Relaxed structures: Cs2CdNiF6

One point defect at a time was put into Cs2CdNiF6: F vacancy; Cs vacancy; F interstitial. The perfect cell has 30 atoms. Its lattice was held, and the atoms relaxed.

Cs2CdNiF6 (Fm-3m), spin-polarized, not the ground state, relaxed in r2SCAN:
{"group": "Fm-3m", "cell": {"a": 8.633}, "sites": [["Cd", "4a", 0, 0, 0], ["Cs", "8c", 0.25, 0.25, 0.25], ["F", "24e", 0, 0, 0.2627], ["Ni", "4b", 0, 0, 0.5]]}

Cs2CdNiF6 (Fm-3m), spin-polarized, not the ground state, relaxed in r2SCAN+rVV10:
{"group": "Fm-3m", "cell": {"a": 8.583}, "sites": [["Cd", "4a", 0, 0, 0], ["Cs", "8c", 0.25, 0.25, 0.25], ["F", "24e", 0, 0, 0.2627], ["Ni", "4b", 0, 0, 0.5]]}

A neutral F vacancy in Cs2CdNiF6 (Fm-3m), 30-atom cell, spin-polarized, not the ground state, relaxed in r2SCAN:
29
Lattice="0 4.3167 -4.3167 0 4.3167 4.3167 12.95 4.3167 0" pbc="T T T"
F 4.26 4.317 -2.279
F 8.64 8.633 -2.278
Cs 2.149 6.475 -2.158
Cs 6.473 6.475 -2.158
Cs 10.793 6.475 -2.158
F 0.021 4.317 -2.039
F 4.26 2.037 0
F 0.021 2.278 0
Ni 0.006 4.317 0
F 2.064 4.317 0
Cd 4.314 4.317 0
F 6.562 4.317 0
Ni 8.637 4.317 0
F 10.684 4.317 0
Cd 12.941 4.317 0
F 0.021 6.356 0
F 8.64 6.355 0
F 4.26 6.596 0
Ni 4.328 8.633 0
F 6.458 8.633 0
Cd 8.662 8.633 0
F 10.91 8.633 0
F 8.64 10.912 0
F 0.021 4.317 2.039
Cs 2.149 6.475 2.158
Cs 6.473 6.475 2.158
Cs 10.793 6.475 2.158
F 4.26 4.317 2.279
F 8.64 8.633 2.278

A neutral F vacancy in Cs2CdNiF6 (Fm-3m), 30-atom cell, spin-polarized, not the ground state, relaxed in PBEsol:
29
Lattice="0 4.2943 -4.2943 0 4.2943 4.2943 12.8828 4.2943 0" pbc="T T T"
F 4.22 4.294 -2.273
F 8.595 8.589 -2.265
F 0.056 4.294 -2.072
Cs 2.15 6.441 -2.147
Cs 6.437 6.441 -2.147
Cs 10.728 6.441 -2.147
F 4.22 2.021 0
F 0.056 2.222 0
Ni 0.025 4.294 0
F 2.054 4.294 0
Cd 4.287 4.294 0
F 6.511 4.294 0
Ni 8.565 4.294 0
F 10.581 4.294 0
Cd 12.779 4.294 0
F 8.595 6.324 0
F 0.056 6.367 0
F 4.22 6.567 0
Ni 4.338 8.589 0
F 6.451 8.589 0
Cd 8.631 8.589 0
F 10.88 8.589 0
F 8.595 10.854 0
F 0.056 4.294 2.072
Cs 2.15 6.441 2.147
Cs 6.437 6.441 2.147
Cs 10.728 6.441 2.147
F 4.22 4.294 2.273
F 8.595 8.589 2.265

A neutral F vacancy in Cs2CdNiF6 (Fm-3m), 30-atom cell, spin-polarized, not the ground state, relaxed in r2SCAN+rVV10:
29
Lattice="0 4.2915 -4.2915 0 4.2915 4.2915 12.8744 4.2915 0" pbc="T T T"
F 4.232 4.291 -2.264
F 8.59 8.583 -2.264
Cs 2.137 6.437 -2.146
Cs 6.432 6.437 -2.146
Cs 10.733 6.437 -2.146
F 0.021 4.291 -2.029
F 4.232 2.027 0
F 0.021 2.263 0
Ni 0.005 4.291 0
F 2.05 4.291 0
Cd 4.291 4.291 0
F 6.53 4.291 0
Ni 8.592 4.291 0
F 10.635 4.291 0
F 0.021 6.32 0
F 8.59 6.319 0
F 4.232 6.556 0
Cd 0.017 8.583 0
Ni 4.283 8.583 0
F 6.405 8.583 0
Cd 8.606 8.583 0
F 10.846 8.583 0
F 8.59 10.847 0
F 0.021 4.291 2.029
Cs 2.137 6.437 2.146
Cs 6.432 6.437 2.146
Cs 10.733 6.437 2.146
F 4.232 4.291 2.264
F 8.59 8.583 2.264

A neutral Cs vacancy in Cs2CdNiF6 (Fm-3m), 30-atom cell, spin-polarized, not the ground state, relaxed in r2SCAN:
{"group": "I-4m2", "cell": {"a": 6.105, "c": 25.9}, "sites": [["Cd", "2a", 0, 0, 0], ["Cd", "4e", 0, 0, 0.3293], ["Cs", "2d", 0, 0.5, 0.75], ["Cs", "4f", 0, 0.5, 0.0862], ["Cs", "4f", 0, 0.5, 0.5836], ["F", "4e", 0, 0, 0.0898], ["F", "4e", 0, 0, 0.2429], ["F", "4e", 0, 0, 0.4212], ["F", "8g", 0.2369, 0.2369, 0.5], ["F", "16j", 0.2303, 0.2367, 0.8341], ["Ni", "2b", 0, 0, 0.5], ["Ni", "4e", 0, 0, 0.1683]]}

A neutral Cs vacancy in Cs2CdNiF6 (Fm-3m), 30-atom cell, spin-polarized, not the ground state, relaxed in PBEsol:
{"group": "I-4m2", "cell": {"a": 6.073, "c": 25.766}, "sites": [["Cd", "2a", 0, 0, 0], ["Cd", "4e", 0, 0, 0.329], ["Cs", "2d", 0, 0.5, 0.75], ["Cs", "4f", 0, 0.5, 0.0865], ["Cs", "4f", 0, 0.5, 0.5837], ["F", "4e", 0, 0, 0.0887], ["F", "4e", 0, 0, 0.2428], ["F", "4e", 0, 0, 0.4223], ["F", "8g", 0.2359, 0.2359, 0.5], ["F", "16j", 0.231, 0.2386, 0.8347], ["Ni", "2b", 0, 0, 0.5], ["Ni", "4e", 0, 0, 0.1678]]}

A neutral Cs vacancy in Cs2CdNiF6 (Fm-3m), 30-atom cell, spin-polarized, not the ground state, relaxed in r2SCAN+rVV10:
{"group": "I-4m2", "cell": {"a": 6.069, "c": 25.749}, "sites": [["Cd", "2a", 0, 0, 0], ["Cd", "4e", 0, 0, 0.3294], ["Cs", "2d", 0, 0.5, 0.75], ["Cs", "4f", 0, 0.5, 0.0859], ["Cs", "4f", 0, 0.5, 0.5836], ["F", "4e", 0, 0, 0.0895], ["F", "4e", 0, 0, 0.243], ["F", "4e", 0, 0, 0.4211], ["F", "8g", 0.2369, 0.2369, 0.5], ["F", "16j", 0.2308, 0.2368, 0.8342], ["Ni", "2b", 0, 0, 0.5], ["Ni", "4e", 0, 0, 0.1681]]}

A neutral F interstitial in Cs2CdNiF6 (Fm-3m), 30-atom cell, spin-polarized, not the ground state, relaxed in r2SCAN:
31
Lattice="0 4.3167 -4.3167 0 4.3167 4.3167 12.95 4.3167 0" pbc="T T T"
F 4.383 4.285 -2.269
Cs 10.733 6.403 -2.301
F 8.559 8.546 -2.252
Cs 6.47 6.409 -2.152
Cs 2.281 6.476 -2.147
F 0.108 4.316 -2.028
F 4.377 2.021 0
F 0.561 2.54 0
F 10.338 3.957 0
Ni 8.521 4.215 0
Ni 0.113 4.342 0
Cd 4.343 4.29 0
F 6.568 4.259 0
F 2.153 4.513 0
F 11.692 5.669 0
F 8.606 6.229 0
F 0.048 6.332 0
F 4.399 6.561 0
Cd 0.209 8.542 0
Cd 8.677 8.51 0
F 11.01 8.527 0
F 2.395 8.61 0
Ni 4.41 8.6 0
F 6.419 8.563 0
F 8.445 10.782 0
F 0.108 4.316 2.028
Cs 2.281 6.476 2.147
Cs 6.47 6.409 2.152
F 4.383 4.285 2.269
Cs 10.733 6.403 2.301
F 8.559 8.546 2.252

A neutral F interstitial in Cs2CdNiF6 (Fm-3m), 30-atom cell, spin-polarized, not the ground state, relaxed in PBEsol:
31
Lattice="0 4.2943 -4.2943 0 4.2943 4.2943 12.8828 4.2943 0" pbc="T T T"
F 4.361 4.263 -2.265
Cs 10.676 6.343 -2.287
F 8.5 8.479 -2.235
Cs 6.435 6.364 -2.138
Cs 2.266 6.46 -2.127
F 0.121 4.311 -2.008
F 4.354 1.999 0
F 0.641 2.561 0
F 10.272 3.888 0
F 6.519 4.228 0
Ni 8.47 4.16 0
Ni 0.13 4.335 0
Cd 4.316 4.265 0
F 2.158 4.554 0
F 11.627 5.679 0
F 8.546 6.171 0
F 0.04 6.324 0
F 4.385 6.542 0
Cd 8.641 8.442 0
Cd 0.186 8.535 0
F 6.369 8.512 0
F 10.965 8.487 0
F 2.388 8.57 0
Ni 4.382 8.555 0
F 8.368 10.7 0
F 0.121 4.311 2.008
Cs 6.435 6.364 2.138
Cs 2.266 6.46 2.127
F 8.5 8.479 2.235
F 4.361 4.263 2.265
Cs 10.676 6.343 2.287

A neutral F interstitial in Cs2CdNiF6 (Fm-3m), 30-atom cell, spin-polarized, not the ground state, relaxed in r2SCAN+rVV10:
31
Lattice="0 4.2915 -4.2915 0 4.2915 4.2915 12.8744 4.2915 0" pbc="T T T"
F 4.357 4.26 -2.256
Cs 10.666 6.355 -2.3
F 8.514 8.493 -2.242
Cs 2.265 6.442 -2.126
Cs 6.434 6.37 -2.137
F 0.095 4.287 -2.019
F 4.351 2.009 0
F 0.576 2.513 0
F 10.307 3.941 0
F 6.534 4.232 0
Ni 8.483 4.186 0
Ni 0.11 4.31 0
Cd 4.318 4.262 0
F 2.137 4.489 0
F 11.611 5.684 0
F 8.565 6.189 0
F 0.042 6.297 0
F 4.375 6.523 0
Cd 0.182 8.507 0
F 6.387 8.514 0
Cd 8.636 8.453 0
F 10.944 8.461 0
F 2.371 8.567 0
Ni 4.38 8.552 0
F 8.397 10.718 0
F 0.095 4.287 2.019
Cs 2.265 6.442 2.126
Cs 6.434 6.37 2.137
F 8.514 8.493 2.242
F 4.357 4.26 2.256
Cs 10.666 6.355 2.3
